Magnetic moments of CdCuMnO4 (Cmcm)

The starting structure is that of CuCdVO4 (Cmcm), with V replaced by Mn.

VASP relaxed the atoms and the lattice in PBE+U, with PBE PAW potentials (O, Mn_pv, Cu, Cd), a 520 eV cutoff, Gaussian smearing of 0.05 eV, U = 3.9 eV on Mn d and 5×5×4 k-points along the computed cell's own vectors. r2SCAN was run once at that geometry, with no U, from the same starting spins. The spins are collinear and spin–orbit coupling is left out, so no moment has an orbital part. An atom's moment is the part within a sphere round it, so the atoms' moments needn't add up to the cell's. In a test, such moments on V to Ni lay typically 0.2 to 0.4 μB from measured ordered moments. In a test, a search of spin orders like the one below ended with antiparallel spins for three in four known antiferromagnets, and with parallel ones for seven in eight ferromagnets.

Computing times, on virtual CPUs of a shared server
Method | k-points | Work | Runs | Total CPU time
PBE+U (VASP) | 5×5×4 | 1 cell of 14 atoms, relaxed | 9 | 5.7 h
r2SCAN (VASP) | 5×5×4 | 1 cell of 14 atoms, fixed geometry | 1 | 42 min
A total includes any relaxation, mostly from another method's geometry, and further runs for band edges, spin states, other properties or references, whose cells and meshes can differ.

In a metal, r2SCAN tends to overstate moments. The PBE+U formation energy is against the pure elements, each relaxed by the same method but with no U on Mn. It includes the fitted corrections of Wang et al. (2021) that the Materials Project uses: −0.687 eV for each O and −1.668 eV for each Mn. In a test on known compounds, such values lay typically 0.05 eV per atom from measured enthalpies, and over 0.18 in one case of ten. It doesn't show whether the crystal is stable against other compounds.

Net spin moment of the 14-atom cell: PBE+U gives 4.00 μB, r2SCAN gives 4.00 μB
Formation energy: PBE+U gives −1.228 eV/atom
Volume: PBE+U gives 12.90 Å³ per atom

In PBE+U the state given has antiparallel spins that don't cancel, and no gap or one of under 0.1 eV. Its spins started with sizes of 5 μB on Mn and 1 μB on Cu. The crystal was first relaxed from a start with parallel spins, and two other patterns of signs were then tried at that geometry. The first state is the one given. The nearest other had antiparallel spins that cancel, and lay 16 meV per atom of Cu or Mn above it. An order that wasn't tried may lie lower. The relaxation kept the symmetry of the atoms and their starting spins. Any distortions of under 0.02 Å were then averaged out. r2SCAN reached another spin state than PBE+U did.

The crystal is orthorhombic, Cmcm (No. 63), with a = 6.011 Å, b = 9.025 Å, c = 6.659 Å. These and the sites are of the conventional cell, and the computed one has 14 atoms.

Element | Site | Position | Spin moment in PBE+U (μB) | Spin moment in r2SCAN (μB)
O | 8f | 0, 0.7375, 0.0170 | −0.18 | −0.06
O | 8g | 0.2678, 0.0082, 1/4 | −0.14 | −0.06
Mn | 4c | 0, 0.6374, 1/4 | 3.08 | 2.55
Cu | 4c | 0, 0.3252, 1/4 | −0.47 | −0.40
Cd | 4a | 0, 0, 0 | 0.00 | 0.01